Relaxed structures: In3GaTe4

One point defect at a time was put into In3GaTe4: In vacancy (site 1 of 3); O interstitial. The perfect cell has 32 atoms. Its lattice was held, and the atoms relaxed.

A neutral In vacancy (site 1 of 3) in In3GaTe4 (P3m1), 32-atom cell, relaxed in PBE+D3(BJ) (VASP):
{"group": "P3m1", "cell": {"a": 8.522, "c": 17.156}, "sites": [["Ga", "1a", 0, 0, 0.4927], ["Ga", "3d", 0.0133, 0.5067, 0.5886], ["In", "1c", "2/3", "1/3", 0.0827], ["In", "1c", "2/3", "1/3", 0.9188], ["In", "3d", 0.0068, 0.5034, 0.4311], ["In", "3d", 0.1686, 0.3372, 0.0824], ["In", "3d", 0.1687, 0.3374, 0.9183], ["Te", "1b", "1/3", "2/3", 0.1699], ["Te", "1b", "1/3", "2/3", 0.8308], ["Te", "1c", "2/3", "1/3", 0.3538], ["Te", "1c", "2/3", "1/3", 0.6462], ["Te", "3d", 0.1502, 0.3004, 0.3651], ["Te", "3d", 0.1552, 0.3105, 0.6391], ["Te", "3d", 0.3321, 0.166, 0.1659], ["Te", "3d", 0.3326, 0.1663, 0.835]]}

A neutral O interstitial in In3GaTe4 (P3m1), 32-atom cell, relaxed in PBE+D3(BJ) (VASP):
33
Lattice="8.5218 0 0 -4.2609 7.3801 0 0 0 17.1557" pbc="T T T"
In -2.146 6.064 1.33
In 2.146 6.064 1.33
In 0 2.403 1.397
In 4.261 2.358 1.381
Te 2.122 1.13 2.805
Te 6.4 1.13 2.805
Te 4.261 4.832 2.769
Te 0 4.883 2.787
Te 4.261 2.264 5.943
Te -2.248 5.913 5.85
Te 2.248 5.913 5.85
Te 0 2.446 6.098
In 0 7.04 7.121
In 4.261 7.276 7.336
In 2.247 3.546 7.493
In 6.275 3.546 7.493
O 4.261 1.61 9.718
Ga 0 7.129 9.704
Ga 0 0.079 9.962
Ga -2.142 3.897 10.115
Ga 2.142 3.897 10.115
Te 0 2.544 11.178
Te -2.094 6.334 11.229
Te 2.094 6.334 11.229
Te 4.261 2.757 11.35
Te 2.109 1.188 14.313
Te 6.413 1.188 14.313
Te 4.261 4.807 14.253
Te 0 4.852 14.272
In -2.13 6.084 15.697
In 2.13 6.084 15.697
In 0 2.422 15.773
In 4.261 2.367 15.758
